Tetragonal Ti2CoNi3Al6 from first principles

Ti2CoNi3Al6 was built from TiNi2Al3 (P4/mmm) by replacing 25% of the Ni by Co in an ordered pattern.

How was it computed?
Structure relaxed by r2SCAN in a DFT program. Relaxed separately: PBEsol and the machine-learned potential MACE-MPA-0.

Computing times, on virtual CPUs of a shared AMD EPYC server
Method | k-points | One run
r2SCAN | 8×8×8 | 1.8 min on 1 CPU
PBEsol | 8×8×8 | 72 s on 1 CPU
MACE-MPA-0 | n/a | under 1 s on 1 CPU
One run is the wall time to compute the 12-atom cell from scratch, at fixed geometry with those k-points, plus any analysis of its bands, orbitals and charges, which differs between methods.

The properties listed below are for a state with no moment on Co or Ni. The density of states is a broadened average over interpolated bands, and can be 20% or more from the value at the Fermi level itself.

What does the calculation predict?
Property | r2SCAN | PBEsol | MACE-MPA-0
Formation energy (eV/atom) | −0.574 | −0.574 | −0.573
Volume per atom (Å³) | 13.08 | 12.98 | 13.29
Bulk modulus (GPa) | n/a | 151 | 152
Density of states within 0.4 eV of E_F (states/eV per atom) | 0.60 | 0.64 | n/a
Shear modulus (GPa) | n/a | 79 | 82

It has no band gap in r2SCAN. The force field EAM has no result, as it relaxes the crystal to another structure.

What is known of its stability?
At 0 K, r2SCAN finds no imaginary vibration at the zone centre. Its r2SCAN energy of mixing from TiNi2Al3 and TiCo2Al3 in the P4/mmm structure is +11 meV/atom.

Where are the atoms?
The crystal is tetragonal (I4mm). Its primitive cell in extended XYZ format, in Å:
12
Lattice="-2.8379 2.8379 0 -2.8379 -2.8379 0 2.8379 0 9.7412" pbc="T T T"
Al -1.419 -1.419 4.858
Al -1.419 1.419 4.858
Al -1.419 -1.419 1.991
Al -1.419 1.419 1.991
Al -1.419 -1.419 7.761
Al -1.419 1.419 7.761
Ti 0 0 0.037
Ti 0 0 9.726
Co 0 0 3.433
Ni -2.838 0 3.431
Ni 0 0 6.286
Ni -2.838 0 6.312